ErMn4Fe2Sn6 (Cmm2)

The starting structure is Materials Project mp-1225626.

VASP relaxed the atoms and the lattice in PBE, with PBE PAW potentials (Mn_pv, Fe_pv, Sn_d, Er_3), a 520 eV cutoff, Gaussian smearing of 0.1 eV and 6×6×3 k-points along the computed cell's own vectors. The spins are collinear and spin–orbit coupling is left out, so no moment has an orbital part. An atom's moment is the part within a sphere round it, so the atoms' moments needn't add up to the cell's. In a test, such moments on V to Ni lay typically 0.2 to 0.4 μB from measured ordered moments. In a test, a search of spin orders like the one below ended with antiparallel spins for three in four known antiferromagnets, and with parallel ones for seven in eight ferromagnets.

Computing times, on virtual CPUs of a shared Intel Xeon server
Method | k-points | Work | Runs | Total CPU time
PBE (VASP) | 6×6×3 | 1 cell of 13 atoms, relaxed | 5 | 11 h
A total includes any relaxation, mostly from another method's geometry, and further runs for band edges, spin states, other properties or references, whose cells and meshes can differ.

The 4f electrons of Er are frozen in the core, as in Er³⁺, so no computed moment includes theirs. By Hund's rules the free ion has 9 μB, from spin and orbit together, and a crystal's field can lower that. The PBE formation energy is against the pure elements, each relaxed by the same method, and has no fitted corrections. In a test on known compounds, such values lay typically 0.05 eV per atom from measured enthalpies, and over 0.18 in one case of ten. It doesn't show whether the crystal is stable against other compounds.

Property | Method and value
Net spin moment of the 13-atom cell, without the 4f electrons of Er | PBE gives 13.50 μB
Formation energy | PBE gives −0.114 eV/atom
Volume | PBE gives 17.74 Å³ per atom

In PBE the state given has parallel spins, and no gap or one of under 0.1 eV. Its spins started with sizes of 4 μB on Mn and 3 μB on Fe. The crystal was first relaxed from a start with parallel spins, and two other patterns of signs were then tried at that geometry. The first state is the one given. The nearest other had antiparallel spins that cancel, and lay 11 meV per atom of Fe or Mn above it. An order that wasn't tried may lie lower. The relaxation kept the symmetry of the atoms and their starting spins. Any distortions of under 0.02 Å were then averaged out.

The crystal is orthorhombic, Cmm2 (No. 35), with a = 5.436 Å, b = 9.456 Å, c = 8.972 Å. These and the sites are of the conventional cell, and the computed one has 13 atoms.

Element | Site | Position | Spin moment in PBE, without the 4f electrons of Er (μB)
Mn | 2a | 0, 0, 0.2475 | 2.84
Mn | 4c | 1/4, 1/4, 0.7526 | 2.35
Mn | 2a | 0, 0, 0.7528 | 2.48
Fe | 4c | 1/4, 1/4, 0.2475 | 2.24
Sn | 4e | 0, 0.1679, 0.9995 | −0.12
Sn | 4e | 0, 0.1672, 0.4999 | −0.11
Sn | 2b | 0, 1/2, 0.3348 | −0.10
Sn | 2b | 0, 1/2, 0.6658 | −0.12
Er | 2b | 0, 1/2, 0.9999 | −0.29